Crystal record: Mn2Pd3 (I4/mmm)

The starting structure is a calculated one from the Alexandria database (agm002161872).

We optimised the atoms and lattice with plane-wave r2SCAN in our DFT code, keeping the symmetry. We then ran the hybrid HSE06 (our DFT code) and PBEsol+SOC (VASP) on the result. For comparison we relaxed it with PBEsol (our DFT code).

Computing times, on virtual CPUs of a shared Intel Xeon server
Method | k-points | One run
r2SCAN (our DFT code) | 11×11×11 | 2.1 min on 2 CPUs
r2SCAN (VASP) | 11×11×11 | not given
PBEsol (our DFT code) | 11×11×11 | 1.8 min on 2 CPUs
PBEsol+SOC (VASP) | 11×11×11 | not given
TM (VASP) | 11×11×11 | not given
r2SCAN+rVV10 (our DFT code) | 11×11×11 | 91 s on 2 CPUs
HSE06 (our DFT code) | 10×10×10 | 1.9 min on 16 CPUs
PBEsol+DMFT (w2dynamics) | 12×12×12 | not given
One run is the wall time to compute the 5-atom cell from scratch, at fixed geometry with those k-points, plus any analysis of its bands, orbitals and charges, which differs between methods. DMFT's k-points and times are for primitive cells, which can have fewer atoms, and one run covers its bands and all the iterations of its loop.

The formation energy's elemental references include antiferromagnetic fcc Mn. HSE06 tends to make a metal's bands too wide and its moments too large, so a GGA is often nearer to measurement. The density of states is a broadened average over interpolated bands, and can be 20% or more from the value at the Fermi level itself. Bulk Mn2Pd3 was computed with parallel spins. At its relaxed geometry under PBEsol, the lower of two antiparallel starts ends about 85 meV per magnetic atom lower, so the moment, gap and stability given are not the ground state's.

Property | r2SCAN | HSE06 | PBEsol | PBEsol+SOC
Formation energy (eV/atom) | −0.435 | n/a | −0.103 | n/a
Spin moment per atom (μB) | 1.86 | 1.93 | 1.78 | 1.80
Volume per atom (Å³) | 15.03 | n/a | 14.44 | n/a
Bulk modulus (GPa) | n/a | n/a | 161 | n/a
Density of states at E_F (states/eV per atom) | 0.35 | 0.27 | 0.51 | 0.48
Highest phonon at Γ (cm⁻¹) | n/a | n/a | 230 | n/a

It has no band gap in r2SCAN. It has none in HSE06 either. Dynamical mean-field theory (PBEsol+DMFT in w2dynamics; U = 6 eV and J = 0.76 eV on Mn d; U = 5.1 eV and J = 0.7 eV on Pd d) describes the paramagnet at 600 K. Such results depend on U and J. The paramagnet is a bad metal with frozen moments, and no quasiparticles at the Fermi level. It has unscreened d moments of up to 4.0 μB.

At 0 K, the machine-learned potential MACE-MPA-0 finds no imaginary vibration in a supercell of 80 atoms.

The crystal is tetragonal, I4/mmm (No. 139), with a = 3.064 Å, c = 16.011 Å. Its sites are Mn 4e (0, 0, 0.3990); Pd 2a (0, 0, 0), 4e (0, 0, 0.1937).